Trigonal TlSnBi from first principles

TlSnBi was derived from InSnBi (Cm) by replacing In by Tl.

Method
We optimised the atoms and lattice with plane-wave PBEsol in VASP, keeping the symmetry. We then ran the hybrid HSE06 (VASP) on the result. For comparison we relaxed it with the machine-learned potential PET-OMat-S.

Computing times, on virtual CPUs of a shared Intel Xeon server
Method | k-points | One run
PBEsol (VASP) | 10×10×6 | not given
r2SCAN (GPAW) | 10×10×6 | 5.5 min on 6 CPUs
OFR2 (VASP) | 10×10×6 | not given
HSE06 (VASP) | 8×8×6 | not given
RPA@r2SCAN (VASP) | n/a | not given
PET-OMat-S | n/a | under 1 s on 1 CPU
One run is the wall time to compute the 3-atom cell from scratch, at fixed geometry with those k-points, plus any analysis of its bands, orbitals and charges, which differs between methods. HSE06 (VASP) takes its exact exchange from every second k-point along each axis. The RPA's time for a cell covers about twenty starts of its program, on the primitive cell and several k-meshes, which count as one run.

The Fermi velocity is from interpolated bands, which at times puts it 10 to 20% too low. HSE06 tends to make a metal's bands too wide and its moments too large, so a GGA is often nearer to measurement. The density of states is a broadened average over interpolated bands, and can be 20% or more from the value at the Fermi level itself.

Properties
Property | PBEsol | HSE06 | PET-OMat-S
Formation energy (eV/atom) | 0.042 | n/a | 0.019
Volume per atom (Å³) | 33.34 | n/a | 36.44
Bulk modulus (GPa) | n/a | n/a | 17
Density of states at E_F (states/eV per atom) | 0.38 | 0.30 | n/a
Mean Fermi velocity (10⁵ m/s) | 6.7 | 7.4 | n/a

It has no band gap in PBEsol. It has none in HSE06 either.

Stability
At 0 K, PET-OMat-S finds no imaginary vibration in a supercell of 24 atoms. In PBEsol it is unstable against its elements. The RPA's numerical error is about 5 meV per atom in a crystal with a clear gap and 15 in one without, or at times three times that, so it doesn't resolve smaller differences. In RPA@r2SCAN (VASP), at the PBEsol geometry and so with some strain energy, this crystal's formation energy from the elements is 0.061 eV/atom.

Structure
The crystal is trigonal, R3m (No. 160, hexagonal axes), with a = 4.364 Å, c = 18.193 Å. Its sites are Tl 3a (0, 0, 0.0005); Sn 3a (0, 0, 0.2155); Bi 3a (0, 0, 0.7936).